Relaxed structures: Nb3Pd

In Nb3Pd, every Nb atom was replaced by Zr, Mo or W. Each began in the structure of Nb3Pd, and the atoms and the lattice relaxed within its symmetry.

Nb3Pd (Pm-3n), relaxed in mBEEF (VASP):
{"group": "Pm-3n", "cell": {"a": 5.137}, "sites": [["Nb", "6c", 0, 0.5, 0.25], ["Pd", "2a", 0, 0, 0]]}

Zr3Pd (Pm-3n), relaxed in mBEEF (VASP):
{"group": "Pm-3n", "cell": {"a": 5.448}, "sites": [["Pd", "2a", 0, 0, 0], ["Zr", "6c", 0, 0.5, 0.25]]}

Zr3Pd (Pm-3n), relaxed in rSCAN (GPAW):
{"group": "Pm-3n", "cell": {"a": 5.462}, "sites": [["Pd", "2a", 0, 0, 0], ["Zr", "6c", 0, 0.5, 0.25]]}

Mo3Pd (Pm-3n), relaxed in mBEEF (VASP):
{"group": "Pm-3n", "cell": {"a": 4.941}, "sites": [["Mo", "6c", 0, 0.5, 0.25], ["Pd", "2a", 0, 0, 0]]}

Mo3Pd (Pm-3n), relaxed in rSCAN (GPAW):
{"group": "Pm-3n", "cell": {"a": 4.971}, "sites": [["Mo", "6c", 0, 0.5, 0.25], ["Pd", "2a", 0, 0, 0]]}

W3Pd (Pm-3n), relaxed in mBEEF (VASP):
{"group": "Pm-3n", "cell": {"a": 4.949}, "sites": [["Pd", "2a", 0, 0, 0], ["W", "6c", 0, 0.5, 0.25]]}

W3Pd (Pm-3n), relaxed in rSCAN (GPAW):
{"group": "Pm-3n", "cell": {"a": 4.995}, "sites": [["Pd", "2a", 0, 0, 0], ["W", "6c", 0, 0.5, 0.25]]}

Mo3Pd (Pm-3n), held on the lattice of Nb3Pd, relaxed in mBEEF (VASP):
{"group": "Pm-3n", "cell": {"a": 5.137}, "sites": [["Mo", "6c", 0, 0.5, 0.25], ["Pd", "2a", 0, 0, 0]]}

Mo3Pd (Pm-3n), held on the lattice of Nb3Pd, relaxed in rSCAN (GPAW):
{"group": "Pm-3n", "cell": {"a": 5.167}, "sites": [["Mo", "6c", 0, 0.5, 0.25], ["Pd", "2a", 0, 0, 0]]}
